Relaxed structures: AuCu3

The amount of Rh in AuCu3 was varied, by putting it in place of one Cu atom in cells of 32, 16 and 8 atoms. In each cell the atoms and the lattice relaxed.

AuCu3 (Pm-3m), relaxed in LDA (GPAW):
{"group": "Pm-3m", "cell": {"a": 3.687}, "sites": [["Au", "1a", 0, 0, 0], ["Cu", "3c", 0, 0.5, 0.5]]}

AuCu3 (Pm-3m), relaxed in TM (VASP):
{"group": "Pm-3m", "cell": {"a": 3.713}, "sites": [["Au", "1a", 0, 0, 0], ["Cu", "3c", 0, 0.5, 0.5]]}

Rh substituting for Cu in AuCu3 (Pm-3m), 4.17% Rh, relaxed in r2SCAN (our DFT code):
{"group": "P4/mmm", "cell": {"a": 7.526, "c": 7.403}, "sites": [["Au", "4j", 0.255, 0.255, 0], ["Au", "4k", 0.2492, 0.2492, 0.5], ["Cu", "1b", 0, 0, 0.5], ["Cu", "1c", 0.5, 0.5, 0], ["Cu", "1d", 0.5, 0.5, 0.5], ["Cu", "2e", 0, 0.5, 0.5], ["Cu", "2f", 0, 0.5, 0], ["Cu", "8s", 0, 0.2516, 0.2488], ["Cu", "8t", 0.2496, 0.5, 0.2521], ["Rh", "1a", 0, 0, 0]]}

Rh substituting for Cu in AuCu3 (Pm-3m), 4.17% Rh, relaxed in PBEsol (our DFT code):
{"group": "P4/mmm", "cell": {"a": 7.484, "c": 7.359}, "sites": [["Au", "4j", 0.2548, 0.2548, 0], ["Au", "4k", 0.2493, 0.2493, 0.5], ["Cu", "1b", 0, 0, 0.5], ["Cu", "1c", 0.5, 0.5, 0], ["Cu", "1d", 0.5, 0.5, 0.5], ["Cu", "2e", 0, 0.5, 0.5], ["Cu", "2f", 0, 0.5, 0], ["Cu", "8s", 0, 0.2516, 0.2489], ["Cu", "8t", 0.2497, 0.5, 0.252], ["Rh", "1a", 0, 0, 0]]}

Rh substituting for Cu in AuCu3 (Pm-3m), 4.17% Rh, relaxed in HSE06 (our DFT code):
{"group": "P4/mmm", "cell": {"a": 7.608, "c": 7.453}, "sites": [["Au", "4j", 0.2545, 0.2545, 0], ["Au", "4k", 0.2494, 0.2494, 0.5], ["Cu", "1b", 0, 0, 0.5], ["Cu", "1c", 0.5, 0.5, 0], ["Cu", "1d", 0.5, 0.5, 0.5], ["Cu", "2e", 0, 0.5, 0.5], ["Cu", "2f", 0, 0.5, 0], ["Cu", "8s", 0, 0.2496, 0.2483], ["Cu", "8t", 0.2493, 0.5, 0.2516], ["Rh", "1a", 0, 0, 0]]}

Rh substituting for Cu in AuCu3 (Pm-3m), 8.33% Rh, relaxed in r2SCAN (our DFT code):
{"group": "I4/mmm", "cell": {"a": 7.581, "c": 7.336}, "sites": [["Au", "8h", 0.2446, 0.2446, 0.5], ["Cu", "2b", 0, 0, 0.5], ["Cu", "4c", 0, 0.5, 0], ["Cu", "16n", 0, 0.2524, 0.2473], ["Rh", "2a", 0, 0, 0]]}

Rh substituting for Cu in AuCu3 (Pm-3m), 8.33% Rh, relaxed in PBEsol (our DFT code):
{"group": "I4/mmm", "cell": {"a": 7.534, "c": 7.301}, "sites": [["Au", "8h", 0.245, 0.245, 0.5], ["Cu", "2b", 0, 0, 0.5], ["Cu", "4c", 0, 0.5, 0], ["Cu", "16n", 0, 0.2522, 0.2476], ["Rh", "2a", 0, 0, 0]]}

Rh substituting for Cu in AuCu3 (Pm-3m), 8.33% Rh, relaxed in HSE06 (our DFT code):
{"group": "I4/mmm", "cell": {"a": 7.638, "c": 7.422}, "sites": [["Au", "8h", 0.2451, 0.2451, 0.5], ["Cu", "2b", 0, 0, 0.5], ["Cu", "4c", 0, 0.5, 0], ["Cu", "16n", 0, 0.2505, 0.2471], ["Rh", "2a", 0, 0, 0]]}

Rh substituting for Cu in AuCu3 (Pm-3m), 16.7% Rh, relaxed in r2SCAN (our DFT code):
{"group": "I4/mmm", "cell": {"a": 5.465, "c": 7.149}, "sites": [["Au", "4c", 0, 0.5, 0], ["Cu", "2a", 0, 0, 0], ["Cu", "8f", 0.25, 0.25, 0.25], ["Rh", "2b", 0, 0, 0.5]]}

Rh substituting for Cu in AuCu3 (Pm-3m), 16.7% Rh, relaxed in PBEsol (our DFT code):
{"group": "I4/mmm", "cell": {"a": 5.426, "c": 7.129}, "sites": [["Au", "4c", 0, 0.5, 0], ["Cu", "2a", 0, 0, 0], ["Cu", "8f", 0.25, 0.25, 0.25], ["Rh", "2b", 0, 0, 0.5]]}

Rh substituting for Cu in AuCu3 (Pm-3m), 16.7% Rh, relaxed in LDA (GPAW):
{"group": "I4/mmm", "cell": {"a": 5.404, "c": 7.053}, "sites": [["Au", "4c", 0, 0.5, 0], ["Cu", "2a", 0, 0, 0], ["Cu", "8f", 0.25, 0.25, 0.25], ["Rh", "2b", 0, 0, 0.5]]}

Rh substituting for Cu in AuCu3 (Pm-3m), 16.7% Rh, relaxed in TM (VASP):
{"group": "I4/mmm", "cell": {"a": 5.438, "c": 7.091}, "sites": [["Au", "4c", 0, 0.5, 0], ["Cu", "2a", 0, 0, 0], ["Cu", "8f", 0.25, 0.25, 0.25], ["Rh", "2b", 0, 0, 0.5]]}

Rh substituting for Cu in AuCu3 (Pm-3m), 16.7% Rh, relaxed in r2SCAN+SOC (our DFT code):
{"group": "I4/mmm", "cell": {"a": 5.455, "c": 7.154}, "sites": [["Au", "4c", 0, 0.5, 0], ["Cu", "2a", 0, 0, 0], ["Cu", "8f", 0.25, 0.25, 0.25], ["Rh", "2b", 0, 0, 0.5]]}

Rh substituting for Cu in AuCu3 (Pm-3m), 16.7% Rh, relaxed in HISS (our DFT code):
{"group": "I4/mmm", "cell": {"a": 5.506, "c": 7.172}, "sites": [["Au", "4c", 0, 0.5, 0], ["Cu", "2a", 0, 0, 0], ["Cu", "8f", 0.25, 0.25, 0.25], ["Rh", "2b", 0, 0, 0.5]]}

Rh substituting for Cu in AuCu3 (Pm-3m), 16.7% Rh, relaxed in HSE06 (our DFT code):
{"group": "I4/mmm", "cell": {"a": 5.503, "c": 7.203}, "sites": [["Au", "4c", 0, 0.5, 0], ["Cu", "2a", 0, 0, 0], ["Cu", "8f", 0.25, 0.25, 0.25], ["Rh", "2b", 0, 0, 0.5]]}

Rh substituting for Cu in AuCu3 (Pm-3m), 16.7% Rh, relaxed in WC (SIESTA):
{"group": "I4/mmm", "cell": {"a": 5.462, "c": 7.071}, "sites": [["Au", "4c", 0, 0.5, 0], ["Cu", "2a", 0, 0, 0], ["Cu", "8f", 0.25, 0.25, 0.25], ["Rh", "2b", 0, 0, 0.5]]}
